Computed properties of WSnSi (Cm)

WSnSi was derived from WGeSi (Cm; itself made from WSi2 by substitution) by replacing Ge by Sn.

How was it computed?
The geometry is from r2SCAN (VASP, 500 eV cutoff) under symmetry constraints. Values from PBEsol (GPAW), the machine-learned potential PET-OMAD-S and LDA (VASP) follow a separate relaxation.

Computing times, on virtual CPUs of a shared Intel Xeon server
Method | k-points | One run
r2SCAN (VASP) | 10×10×3 | not given
r2SCAN (GPAW) | 10×10×3 | 14 min on 8 CPUs
PBEsol (GPAW) | 10×10×3 | 5.8 min on 8 CPUs
LDA (VASP) | 10×10×3 | not given
revTPSS (VASP) | 10×10×3 | not given
PET-OMAD-S | n/a | under 1 s on 1 CPU
One run is the wall time to compute the 12-atom cell from scratch, at fixed geometry with those k-points, plus any analysis of its bands, orbitals and charges, which differs between methods.

The density of states is a broadened average over interpolated bands, and can be 20% or more from the value at the Fermi level itself.

Where are the atoms?
The crystal is monoclinic (Cm). Its primitive cell in extended XYZ format, in Å:
12
Lattice="-1.6966 -4.5822 -0.0226 1.6966 -4.5822 -0.0226 0 4.0118 12.7787" pbc="T T T"
Si 0 -6.485 1.207
Si 0 -3.943 2.099
Si 0 -7.708 4.13
Si 0 2.506 8.396
Sn 0 -5.171 5.133
Sn 0 -0.002 7.467
Sn 0 -1.16 10.573
Sn 0 1.37 11.883
W 0 -0.034 0.264
W 0 -1.399 3.091
W 0 -2.587 6.296
W 0 -3.727 9.496

What is known of its stability?
At 0 K, PET-OMAD-S finds no imaginary vibration in a supercell of 48 atoms. In r2SCAN it is unstable against its elements.

What does the calculation predict?
Property | Method and value
Formation energy (eV/atom) | r2SCAN gives 0.237, PBEsol gives 0.073, PET-OMAD-S gives 0.079, LDA gives 0.082
Volume per atom (Å³) | r2SCAN gives 16.53, PBEsol gives 16.31, PET-OMAD-S gives 16.30, LDA gives 16.13
Bulk modulus (GPa) | PET-OMAD-S gives 173
Density of states within 0.4 eV of E_F (states/eV per atom) | r2SCAN gives 0.20, PBEsol gives 0.26, LDA gives 0.25

It has no band gap in r2SCAN, and the states at the Fermi level are mainly W d.